Relaxed structures: In4GaAsSb4

Biaxial strain was applied to In4GaAsSb4 in the (001) plane. Positive strain is tensile. Indices refer to the conventional cell of the ordered crystal (Imm2). On the tetragonal axes of the simpler crystal in which Ga and In aren't told apart, (001) is of the type {001}. The atoms and the rest of the lattice relaxed, so that the only stress is the imposed one.

In4GaAsSb4 (Imm2), relaxed in LDA (VASP):
{"group": "Imm2", "cell": {"a": 4.457, "b": 4.458, "c": 31.42}, "sites": [["As", "2b", 0, 0.5, 0.9475], ["Ga", "2a", 0, 0, 0.8028], ["In", "2a", 0, 0, 0.2037], ["In", "2a", 0, 0, 0.4017], ["In", "2a", 0, 0, 0.5984], ["In", "2a", 0, 0, 0.9933], ["Sb", "2b", 0, 0.5, 0.1511], ["Sb", "2b", 0, 0.5, 0.3488], ["Sb", "2b", 0, 0.5, 0.546], ["Sb", "2b", 0, 0.5, 0.7566]]}

In4GaAsSb4 (Imm2), relaxed in optPBE-vdW (VASP):
{"group": "Imm2", "cell": {"a": 4.596, "b": 4.596, "c": 32.402}, "sites": [["As", "2a", 0, 0, 0.9475], ["Ga", "2b", 0, 0.5, 0.8027], ["In", "2b", 0, 0.5, 0.2037], ["In", "2b", 0, 0.5, 0.4016], ["In", "2b", 0, 0.5, 0.5985], ["In", "2b", 0, 0.5, 0.9935], ["Sb", "2a", 0, 0, 0.1511], ["Sb", "2a", 0, 0, 0.3488], ["Sb", "2a", 0, 0, 0.546], ["Sb", "2a", 0, 0, 0.7565]]}

In4GaAsSb4 (Imm2), -2.4% biaxial strain in the (001) plane, relaxed in r2SCAN (our DFT code):
{"group": "Imm2", "cell": {"a": 4.407, "b": 4.407, "c": 32.683}, "sites": [["As", "2b", 0, 0.5, 0.9475], ["Ga", "2a", 0, 0, 0.8027], ["In", "2a", 0, 0, 0.2038], ["In", "2a", 0, 0, 0.4015], ["In", "2a", 0, 0, 0.5986], ["In", "2a", 0, 0, 0.9934], ["Sb", "2b", 0, 0.5, 0.1512], ["Sb", "2b", 0, 0.5, 0.3486], ["Sb", "2b", 0, 0.5, 0.5461], ["Sb", "2b", 0, 0.5, 0.7567]]}

In4GaAsSb4 (Imm2), -2.4% biaxial strain in the (001) plane, relaxed in PBEsol (our DFT code):
{"group": "Imm2", "cell": {"a": 4.389, "b": 4.389, "c": 32.5}, "sites": [["As", "2b", 0, 0.5, 0.9475], ["Ga", "2a", 0, 0, 0.8027], ["In", "2a", 0, 0, 0.2037], ["In", "2a", 0, 0, 0.4015], ["In", "2a", 0, 0, 0.5986], ["In", "2a", 0, 0, 0.9935], ["Sb", "2b", 0, 0.5, 0.1512], ["Sb", "2b", 0, 0.5, 0.3486], ["Sb", "2b", 0, 0.5, 0.5461], ["Sb", "2b", 0, 0.5, 0.7566]]}

In4GaAsSb4 (Imm2), -2.4% biaxial strain in the (001) plane, relaxed in optPBE-vdW (VASP):
{"group": "Imm2", "cell": {"a": 4.485, "b": 4.485, "c": 33.199}, "sites": [["As", "2a", 0, 0, 0.9475], ["Ga", "2b", 0, 0.5, 0.8027], ["In", "2b", 0, 0.5, 0.2037], ["In", "2b", 0, 0.5, 0.4014], ["In", "2b", 0, 0.5, 0.5986], ["In", "2b", 0, 0.5, 0.9936], ["Sb", "2a", 0, 0, 0.1512], ["Sb", "2a", 0, 0, 0.3487], ["Sb", "2a", 0, 0, 0.5462], ["Sb", "2a", 0, 0, 0.7565]]}

In4GaAsSb4 (Imm2), -2.4% biaxial strain in the (001) plane, relaxed in LDA (CP2K):
{"group": "Imm2", "cell": {"a": 4.353, "b": 4.354, "c": 32.226}, "sites": [["As", "2b", 0, 0.5, 0.5525], ["Ga", "2a", 0, 0, 0.1974], ["In", "2a", 0, 0, 0.0064], ["In", "2a", 0, 0, 0.4013], ["In", "2a", 0, 0, 0.5986], ["In", "2a", 0, 0, 0.7963], ["Sb", "2b", 0, 0.5, 0.1515], ["Sb", "2b", 0, 0.5, 0.3488], ["Sb", "2b", 0, 0.5, 0.7435], ["Sb", "2b", 0, 0.5, 0.9538]]}

In4GaAsSb4 (Imm2), -1.2% biaxial strain in the (001) plane, relaxed in r2SCAN (our DFT code):
{"group": "Imm2", "cell": {"a": 4.462, "b": 4.462, "c": 32.302}, "sites": [["As", "2a", 0, 0, 0.9475], ["Ga", "2b", 0, 0.5, 0.8028], ["In", "2b", 0, 0.5, 0.2038], ["In", "2b", 0, 0.5, 0.4016], ["In", "2b", 0, 0.5, 0.5985], ["In", "2b", 0, 0.5, 0.9934], ["Sb", "2a", 0, 0, 0.1512], ["Sb", "2a", 0, 0, 0.3487], ["Sb", "2a", 0, 0, 0.546], ["Sb", "2a", 0, 0, 0.7567]]}

In4GaAsSb4 (Imm2), -1.2% biaxial strain in the (001) plane, relaxed in PBEsol (our DFT code):
{"group": "Imm2", "cell": {"a": 4.443, "b": 4.443, "c": 32.106}, "sites": [["As", "2b", 0, 0.5, 0.9475], ["Ga", "2a", 0, 0, 0.8027], ["In", "2a", 0, 0, 0.2037], ["In", "2a", 0, 0, 0.4016], ["In", "2a", 0, 0, 0.5985], ["In", "2a", 0, 0, 0.9934], ["Sb", "2b", 0, 0.5, 0.1512], ["Sb", "2b", 0, 0.5, 0.3487], ["Sb", "2b", 0, 0.5, 0.546], ["Sb", "2b", 0, 0.5, 0.7566]]}

In4GaAsSb4 (Imm2), -1.2% biaxial strain in the (001) plane, relaxed in optPBE-vdW (VASP):
{"group": "Imm2", "cell": {"a": 4.541, "b": 4.541, "c": 32.794}, "sites": [["As", "2b", 0, 0.5, 0.9475], ["Ga", "2a", 0, 0, 0.8027], ["In", "2a", 0, 0, 0.2037], ["In", "2a", 0, 0, 0.4015], ["In", "2a", 0, 0, 0.5986], ["In", "2a", 0, 0, 0.9935], ["Sb", "2b", 0, 0.5, 0.1512], ["Sb", "2b", 0, 0.5, 0.3487], ["Sb", "2b", 0, 0.5, 0.5461], ["Sb", "2b", 0, 0.5, 0.7565]]}

In4GaAsSb4 (Imm2), -1.2% biaxial strain in the (001) plane, relaxed in LDA (CP2K):
{"group": "Imm2", "cell": {"a": 4.407, "b": 4.407, "c": 31.837}, "sites": [["As", "2a", 0, 0, 0.5525], ["Ga", "2b", 0, 0.5, 0.1974], ["In", "2b", 0, 0.5, 0.0064], ["In", "2b", 0, 0.5, 0.4014], ["In", "2b", 0, 0.5, 0.5985], ["In", "2b", 0, 0.5, 0.7963], ["Sb", "2a", 0, 0, 0.1514], ["Sb", "2a", 0, 0, 0.3488], ["Sb", "2a", 0, 0, 0.7435], ["Sb", "2a", 0, 0, 0.9539]]}

In4GaAsSb4 (Imm2), +1.2% biaxial strain in the (001) plane, relaxed in r2SCAN (our DFT code):
{"group": "Imm2", "cell": {"a": 4.57, "b": 4.57, "c": 31.512}, "sites": [["As", "2a", 0, 0, 0.9475], ["Ga", "2b", 0, 0.5, 0.8029], ["In", "2b", 0, 0.5, 0.2038], ["In", "2b", 0, 0.5, 0.4017], ["In", "2b", 0, 0.5, 0.5984], ["In", "2b", 0, 0.5, 0.9932], ["Sb", "2a", 0, 0, 0.1511], ["Sb", "2a", 0, 0, 0.3489], ["Sb", "2a", 0, 0, 0.5458], ["Sb", "2a", 0, 0, 0.7567]]}

In4GaAsSb4 (Imm2), +1.2% biaxial strain in the (001) plane, relaxed in PBEsol (our DFT code):
{"group": "Imm2", "cell": {"a": 4.551, "b": 4.551, "c": 31.285}, "sites": [["As", "2a", 0, 0, 0.9475], ["Ga", "2b", 0, 0.5, 0.8029], ["In", "2b", 0, 0.5, 0.2038], ["In", "2b", 0, 0.5, 0.4017], ["In", "2b", 0, 0.5, 0.5984], ["In", "2b", 0, 0.5, 0.9932], ["Sb", "2a", 0, 0, 0.1511], ["Sb", "2a", 0, 0, 0.3489], ["Sb", "2a", 0, 0, 0.5459], ["Sb", "2a", 0, 0, 0.7567]]}

In4GaAsSb4 (Imm2), +1.2% biaxial strain in the (001) plane, relaxed in optPBE-vdW (VASP):
{"group": "Imm2", "cell": {"a": 4.651, "b": 4.651, "c": 31.992}, "sites": [["As", "2b", 0, 0.5, 0.9475], ["Ga", "2a", 0, 0, 0.8028], ["In", "2a", 0, 0, 0.2037], ["In", "2a", 0, 0, 0.4016], ["In", "2a", 0, 0, 0.5984], ["In", "2a", 0, 0, 0.9935], ["Sb", "2b", 0, 0.5, 0.1511], ["Sb", "2b", 0, 0.5, 0.3489], ["Sb", "2b", 0, 0.5, 0.546], ["Sb", "2b", 0, 0.5, 0.7565]]}

In4GaAsSb4 (Imm2), +1.2% biaxial strain in the (001) plane, relaxed in LDA (CP2K):
{"group": "Imm2", "cell": {"a": 4.514, "b": 4.514, "c": 31.03}, "sites": [["As", "2b", 0, 0.5, 0.5525], ["Ga", "2a", 0, 0, 0.1972], ["In", "2a", 0, 0, 0.0066], ["In", "2a", 0, 0, 0.4015], ["In", "2a", 0, 0, 0.5984], ["In", "2a", 0, 0, 0.7963], ["Sb", "2b", 0, 0.5, 0.1512], ["Sb", "2b", 0, 0.5, 0.3489], ["Sb", "2b", 0, 0.5, 0.7434], ["Sb", "2b", 0, 0.5, 0.954]]}

In4GaAsSb4 (Imm2), +2.4% biaxial strain in the (001) plane, relaxed in r2SCAN (our DFT code):
{"group": "Imm2", "cell": {"a": 4.624, "b": 4.624, "c": 31.108}, "sites": [["As", "2b", 0, 0.5, 0.9475], ["Ga", "2a", 0, 0, 0.803], ["In", "2a", 0, 0, 0.2038], ["In", "2a", 0, 0, 0.4018], ["In", "2a", 0, 0, 0.5983], ["In", "2a", 0, 0, 0.9931], ["Sb", "2b", 0, 0.5, 0.1511], ["Sb", "2b", 0, 0.5, 0.349], ["Sb", "2b", 0, 0.5, 0.5457], ["Sb", "2b", 0, 0.5, 0.7567]]}

In4GaAsSb4 (Imm2), +2.4% biaxial strain in the (001) plane, relaxed in PBEsol (our DFT code):
{"group": "Imm2", "cell": {"a": 4.605, "b": 4.605, "c": 30.864}, "sites": [["As", "2b", 0, 0.5, 0.9474], ["Ga", "2a", 0, 0, 0.8029], ["In", "2a", 0, 0, 0.2038], ["In", "2a", 0, 0, 0.4018], ["In", "2a", 0, 0, 0.5983], ["In", "2a", 0, 0, 0.9931], ["Sb", "2b", 0, 0.5, 0.1511], ["Sb", "2b", 0, 0.5, 0.349], ["Sb", "2b", 0, 0.5, 0.5458], ["Sb", "2b", 0, 0.5, 0.7567]]}

In4GaAsSb4 (Imm2), +2.4% biaxial strain in the (001) plane, relaxed in LDA (VASP):
{"group": "Imm2", "cell": {"a": 4.564, "b": 4.565, "c": 30.572}, "sites": [["As", "2b", 0, 0.5, 0.9474], ["Ga", "2a", 0, 0, 0.803], ["In", "2a", 0, 0, 0.2038], ["In", "2a", 0, 0, 0.4018], ["In", "2a", 0, 0, 0.5983], ["In", "2a", 0, 0, 0.9931], ["Sb", "2b", 0, 0.5, 0.1511], ["Sb", "2b", 0, 0.5, 0.349], ["Sb", "2b", 0, 0.5, 0.5457], ["Sb", "2b", 0, 0.5, 0.7567]]}

In4GaAsSb4 (Imm2), +2.4% biaxial strain in the (001) plane, relaxed in optPBE-vdW (VASP):
{"group": "Imm2", "cell": {"a": 4.706, "b": 4.706, "c": 31.58}, "sites": [["As", "2a", 0, 0, 0.9475], ["Ga", "2b", 0, 0.5, 0.8028], ["In", "2b", 0, 0.5, 0.2037], ["In", "2b", 0, 0.5, 0.4017], ["In", "2b", 0, 0.5, 0.5984], ["In", "2b", 0, 0.5, 0.9934], ["Sb", "2a", 0, 0, 0.1511], ["Sb", "2a", 0, 0, 0.349], ["Sb", "2a", 0, 0, 0.5459], ["Sb", "2a", 0, 0, 0.7565]]}

In4GaAsSb4 (Imm2), +2.4% biaxial strain in the (001) plane, other dimensions held, relaxed in r2SCAN (our DFT code):
{"group": "Imm2", "cell": {"a": 4.624, "b": 4.624, "c": 31.917}, "sites": [["As", "2a", 0, 0, 0.9475], ["Ga", "2b", 0, 0.5, 0.8028], ["In", "2b", 0, 0.5, 0.2037], ["In", "2b", 0, 0.5, 0.4017], ["In", "2b", 0, 0.5, 0.5984], ["In", "2b", 0, 0.5, 0.9934], ["Sb", "2a", 0, 0, 0.1511], ["Sb", "2a", 0, 0, 0.349], ["Sb", "2a", 0, 0, 0.5459], ["Sb", "2a", 0, 0, 0.7565]]}

In4GaAsSb4 (Imm2), +2.4% biaxial strain in the (001) plane, other dimensions held, relaxed in PBEsol (our DFT code):
{"group": "Imm2", "cell": {"a": 4.605, "b": 4.605, "c": 31.704}, "sites": [["As", "2b", 0, 0.5, 0.9475], ["Ga", "2a", 0, 0, 0.8028], ["In", "2a", 0, 0, 0.2037], ["In", "2a", 0, 0, 0.4017], ["In", "2a", 0, 0, 0.5984], ["In", "2a", 0, 0, 0.9934], ["Sb", "2b", 0, 0.5, 0.1511], ["Sb", "2b", 0, 0.5, 0.349], ["Sb", "2b", 0, 0.5, 0.5459], ["Sb", "2b", 0, 0.5, 0.7565]]}

In4GaAsSb4 (Imm2), +2.4% biaxial strain in the (001) plane, other dimensions held, relaxed in optPBE-vdW (VASP):
{"group": "Imm2", "cell": {"a": 4.706, "b": 4.706, "c": 32.402}, "sites": [["As", "2b", 0, 0.5, 0.9476], ["Ga", "2a", 0, 0, 0.8028], ["In", "2a", 0, 0, 0.2036], ["In", "2a", 0, 0, 0.4016], ["In", "2a", 0, 0, 0.5984], ["In", "2a", 0, 0, 0.9936], ["Sb", "2b", 0, 0.5, 0.1511], ["Sb", "2b", 0, 0.5, 0.349], ["Sb", "2b", 0, 0.5, 0.546], ["Sb", "2b", 0, 0.5, 0.7563]]}

In4GaAsSb4 (Imm2), +2.4% biaxial strain in the (001) plane, other dimensions held, relaxed in LDA (CP2K):
{"group": "Imm2", "cell": {"a": 4.568, "b": 4.568, "c": 31.441}, "sites": [["As", "2a", 0, 0, 0.5524], ["Ga", "2b", 0, 0.5, 0.1973], ["In", "2b", 0, 0.5, 0.0064], ["In", "2b", 0, 0.5, 0.4015], ["In", "2b", 0, 0.5, 0.5984], ["In", "2b", 0, 0.5, 0.7964], ["Sb", "2a", 0, 0, 0.1511], ["Sb", "2a", 0, 0, 0.3489], ["Sb", "2a", 0, 0, 0.7436], ["Sb", "2a", 0, 0, 0.9539]]}
